Relaxed structures: Fe2Pt3Ni3

The amount of Au in Fe2Pt3Ni3 was varied, by putting it in place of one Ni atom (next to 4 Fe, 6 Ni and 2 Pt) in cells of 32 and 16 atoms. In each cell the atoms and the lattice relaxed.

Au substituting for Ni (next to 4 Fe, 6 Ni and 2 Pt) in Fe2Pt3Ni3 (P4mm), 8.33% Au, spin-polarized, relaxed in PBEsol (VASP):
32
Lattice="0 -7.5113 0 7.5152 0 0 -3.7576 -3.7557 7.2553" pbc="T T T"
Fe 0.115 -7.511 0.088
Fe 3.643 -7.511 0.088
Ni 1.879 -5.637 0.104
Ni 5.636 -5.546 0.071
Fe -0.007 -3.756 0.125
Fe 3.764 -3.756 0.125
Ni 5.636 -1.966 0.071
Ni 1.879 -1.875 0.104
Au 5.636 -7.511 1.686
Ni 0.027 -5.587 1.743
Ni 3.731 -5.587 1.743
Ni 1.879 -3.756 1.73
Ni 0.027 -1.924 1.743
Ni 3.731 -1.924 1.743
Ni 1.879 -7.511 1.768
Ni 5.636 -3.756 1.752
Pt 1.879 -5.62 3.496
Pt 5.636 -5.582 3.53
Fe 0.019 -3.756 3.501
Fe 3.738 -3.756 3.501
Pt 1.879 -1.891 3.496
Pt 5.636 -1.93 3.53
Fe 0.036 -7.511 3.556
Fe 3.722 -7.511 3.556
Pt 0.001 -9.388 5.53
Pt 3.756 -9.388 5.53
Pt -1.879 -7.511 5.527
Pt 1.879 -7.511 5.494
Pt 0.001 -5.635 5.53
Pt 3.756 -5.635 5.53
Pt -1.879 -3.756 5.51
Pt 1.879 -3.756 5.561

Au substituting for Ni (next to 4 Fe, 6 Ni and 2 Pt) in Fe2Pt3Ni3 (P4mm), 16.7% Au, spin-polarized, relaxed in PBEsol (VASP):
16
Lattice="3.7804 -3.7741 0 3.7804 3.7741 0 -3.7804 0 7.2989" pbc="T T T"
Ni 1.89 -1.795 0.065
Fe 0.126 0 0.079
Fe 3.655 0 0.079
Ni 1.89 1.795 0.065
Au 5.671 0 1.698
Ni 3.78 -1.887 1.758
Ni 1.89 0 1.773
Ni 3.78 1.887 1.758
Pt 1.89 -1.817 3.559
Fe 0.039 0 3.58
Fe 3.742 0 3.58
Pt 1.89 1.817 3.559
Pt -1.89 0 5.479
Pt 0 -1.887 5.565
Pt 1.89 0 5.629
Pt 0 1.887 5.565
